Relaxed structures: AuCu2

One point defect at a time was put into AuCu2: Cu vacancy (6-fold site); Cu vacancy (12-fold site); C interstitial. The perfect cell has 36 atoms. Its lattice was held, and the atoms relaxed.

AuCu2 (P63/mmc), relaxed in r2SCAN:
{"group": "P6_3/mmc", "cell": {"a": 4.888, "c": 7.792}, "sites": [["Au", "4f", "1/3", "2/3", 0.5614], ["Cu", "2a", 0, 0, 0], ["Cu", "6h", 0.1692, 0.3384, 0.25]]}

AuCu2 (P63/mmc), relaxed in PBEsol:
{"group": "P6_3/mmc", "cell": {"a": 4.852, "c": 7.758}, "sites": [["Au", "4f", "1/3", "2/3", 0.0617], ["Cu", "2a", 0, 0, 0], ["Cu", "6h", 0.1693, 0.3386, 0.75]]}

A neutral Cu vacancy (6-fold site) in AuCu2 (P63/mmc), 36-atom cell, relaxed in r2SCAN (doubtful: the result may have an error that comes from the set-up or the analysis):
{"group": "P-31m", "cell": {"a": 8.465, "c": 7.792}, "sites": [["Au", "6k", 0, 0.3308, 0.4385], ["Au", "6k", 0, 0.3328, 0.0627], ["Cu", "1b", 0, 0, 0.5], ["Cu", "2c", "1/3", "2/3", 0], ["Cu", "2d", "1/3", "2/3", 0.5], ["Cu", "6k", 0, 0.1651, 0.767], ["Cu", "12l", 0.1649, 0.4949, 0.7493]]}

A neutral Cu vacancy (6-fold site) in AuCu2 (P63/mmc), 36-atom cell, relaxed in PBEsol (doubtful: the result may have an error that comes from the set-up or the analysis):
{"group": "P-31m", "cell": {"a": 8.405, "c": 7.758}, "sites": [["Au", "6k", 0, 0.3306, 0.5618], ["Au", "6k", 0, 0.3334, 0.9368], ["Cu", "1b", 0, 0, 0.5], ["Cu", "2c", "1/3", "2/3", 0], ["Cu", "2d", "1/3", "2/3", 0.5], ["Cu", "6k", 0, 0.1651, 0.2321], ["Cu", "12l", 0.1647, 0.4947, 0.2509]]}

A neutral Cu vacancy (12-fold site) in AuCu2 (P63/mmc), 36-atom cell, relaxed in r2SCAN (doubtful: the result may have an error that comes from the set-up or the analysis):
{"group": "Amm2", "cell": {"a": 7.792, "b": 14.663, "c": 8.465}, "sites": [["Au", "4c", 0.1905, 0, 0.6647], ["Au", "4c", 0.3128, 0, 0.3302], ["Au", "8f", 0.1887, 0.1651, 0.1654], ["Au", "8f", 0.3116, 0.169, 0.8368], ["Cu", "2a", 0, 0, 0.1618], ["Cu", "4c", 0.2588, 0, 0.9789], ["Cu", "4d", 0, 0.0819, 0.4115], ["Cu", "4d", 0, 0.0848, 0.9123], ["Cu", "4d", 0, 0.1674, 0.6688], ["Cu", "4d", 0, 0.2499, 0.9158], ["Cu", "4e", 0.5, 0.0816, 0.609], ["Cu", "4e", 0.5, 0.0845, 0.0776], ["Cu", "4e", 0.5, 0.1616, 0.3344], ["Cu", "4e", 0.5, 0.2491, 0.0888], ["Cu", "8f", 0.2517, 0.1636, 0.5037]]}

A neutral Cu vacancy (12-fold site) in AuCu2 (P63/mmc), 36-atom cell, relaxed in PBEsol (doubtful: the result may have an error that comes from the set-up or the analysis):
{"group": "Amm2", "cell": {"a": 7.758, "b": 14.557, "c": 8.405}, "sites": [["Au", "4c", 0.1895, 0, 0.3359], ["Au", "4c", 0.3132, 0, 0.6699], ["Au", "8f", 0.1884, 0.165, 0.8346], ["Au", "8f", 0.3116, 0.1694, 0.1631], ["Cu", "2a", 0, 0, 0.8382], ["Cu", "4c", 0.259, 0, 0.022], ["Cu", "4d", 0, 0.0819, 0.5886], ["Cu", "4d", 0, 0.0849, 0.0876], ["Cu", "4d", 0, 0.1675, 0.3312], ["Cu", "4d", 0, 0.2499, 0.0842], ["Cu", "4e", 0.5, 0.0815, 0.389], ["Cu", "4e", 0.5, 0.0846, 0.9231], ["Cu", "4e", 0.5, 0.1612, 0.6657], ["Cu", "4e", 0.5, 0.2491, 0.9109], ["Cu", "8f", 0.2519, 0.1635, 0.4963]]}

A neutral C interstitial in AuCu2 (P63/mmc), 36-atom cell, relaxed in r2SCAN:
37
Lattice="0 0 -7.7917 7.3313 -4.2327 0 -7.3313 -4.2327 0" pbc="T T T"
Cu 2.42 -4.218 -7.772
Au 2.03 -7.006 -7.427
Au 0.11 -2.786 -7.34
Au 4.809 -2.802 -7.339
C -3.308 -2.739 -6.847
Cu -3.808 -4.623 -6.019
Cu 3.556 -5.295 -5.878
Cu 5.925 -4.8 -5.892
Cu 1.142 -0.808 -5.878
Cu -0.011 -7.058 -5.792
Cu -1.337 -5.127 -5.841
Cu 1.091 -4.856 -5.837
Cu 2.607 -2.768 -5.837
Cu -1.961 -2.831 -5.569
Au 4.843 -2.867 -4.355
Au 2.272 -7.097 -4.285
Au 0.186 -2.832 -4.309
Cu -2.617 -4.4 -3.899
Cu 2.482 -4.27 -3.936
Cu -0.095 -0.112 -3.923
Au 4.817 -5.679 -3.416
Au -4.884 -5.639 -3.417
Au -0.102 -5.649 -3.438
Cu -1.235 -3.526 -2.118
Cu 1.149 -7.776 -2
Cu 2.352 -5.661 -1.969
Cu 3.635 -3.524 -1.952
Cu 6.028 -3.514 -2
Cu -2.517 -5.653 -1.865
Cu -3.736 -3.502 -1.934
Cu 1.191 -3.525 -1.948
Cu -0.037 -1.452 -1.931
Au 4.892 -5.574 -0.599
Au -4.911 -5.625 -0.526
Au -0.148 -5.57 -0.535
Cu 7.208 -4.206 -0.025
Cu -2.269 -4.062 -0.021

A neutral C interstitial in AuCu2 (P63/mmc), 36-atom cell, relaxed in PBEsol:
37
Lattice="0 0 -7.7576 7.2787 -4.2024 0 -7.2787 -4.2024 0" pbc="T T T"
Cu 2.405 -4.185 -7.739
Au 2.017 -6.96 -7.39
Au 0.101 -2.765 -7.304
Au 4.778 -2.773 -7.306
C -3.285 -2.714 -6.838
Cu -3.78 -4.592 -5.999
Cu 3.532 -5.252 -5.854
Cu 5.882 -4.765 -5.868
Cu 1.135 -0.803 -5.851
Cu -0.008 -7.006 -5.762
Cu -1.323 -5.085 -5.807
Cu 1.084 -4.822 -5.816
Cu 2.588 -2.746 -5.81
Cu -1.963 -2.807 -5.544
Au 2.273 -7.049 -4.277
Au 0.178 -2.818 -4.295
Au 4.809 -2.843 -4.338
Cu -2.608 -4.363 -3.881
Cu 2.461 -4.242 -3.918
Cu -0.094 -0.115 -3.905
Au -0.091 -5.612 -3.419
Au 4.784 -5.635 -3.394
Au 2.42 -1.401 -3.397
Cu -1.227 -3.501 -2.112
Cu 1.146 -7.722 -1.996
Cu 2.336 -5.623 -1.958
Cu 5.987 -3.485 -1.992
Cu -2.5 -5.614 -1.861
Cu -3.709 -3.476 -1.914
Cu 1.18 -3.5 -1.938
Cu 3.611 -3.498 -1.946
Cu -0.04 -1.443 -1.92
Au 4.851 -5.537 -0.587
Au -4.879 -5.584 -0.524
Au -0.139 -5.532 -0.535
Cu 7.155 -4.175 -0.025
Cu -2.247 -4.044 -0.021
